Computed properties of Ag4AlInGa2S8 (C2/m)

This crystal was built from Ag2InGaO4 (P-3m1) by replacing O by S, then replacing 50% of the In by Al in an ordered pattern.

How was it computed?
Structure relaxed by r2SCAN in the program VASP. Also run on that structure: the hybrid HSE06 (VASP). Relaxed separately: PBEsol (VASP).

Computing times, on virtual CPUs of a shared Intel Xeon server
Method | k-points | One run
r2SCAN (VASP) | 6×6×6 | 3.5 min on 16 CPUs
PBEsol (VASP) | 6×6×6 | 4.2 min on 8 CPUs
HSE06 (VASP) | 4×4×4 | 56 min on 16 CPUs
One run is the wall time to compute the 16-atom cell from scratch, at fixed geometry with those k-points, plus any analysis of its bands, orbitals and charges, which differs between methods.

The formation energy's elemental references include the S8 molecule.

What does the calculation predict?
Method | Band gap (eV) | Formation energy (eV/atom) | Volume per atom (Å³) | Harmonic-mean hole mass (m_e)
r2SCAN | 1.28 | −0.582 | 21.10 | 0.85
HSE06 | 1.84 | n/a | n/a | n/a
PBEsol | 0.78 | −0.467 | 20.72 | 0.74

In r2SCAN the gap is indirect; the valence edge is mainly S p.

What is known of its stability?
At 0 K, the machine-learned potential PET-OMAD-S finds almost no stiffness against one strain. Its r2SCAN energy of mixing from Ag2InGaS4 and Ag2AlGaS4 in the P-3m1 structure is +4 meV/atom.

Where are the atoms?
{"space_group": "C2/m (No. 12)", "abc_angstrom": [29.997, 3.633, 6.329], "angles": [90, 101.75, 90], "sites": [["S", "4i", 0.0466, 0, 0.734], ["S", "4i", 0.5455, 0, 0.1931], ["S", "4i", 0.7941, 0, 0.1244], ["S", "4i", 0.294, 0, 0.6284], ["Ga", "4i", 0.2502, 0, 0.2491], ["Ag", "4i", 0.1264, 0, 0.8278], ["Ag", "4i", 0.626, 0, 0.2609], ["Al", "2a", 0, 0, 0], ["In", "2d", 0, 0.5, 0.5]]}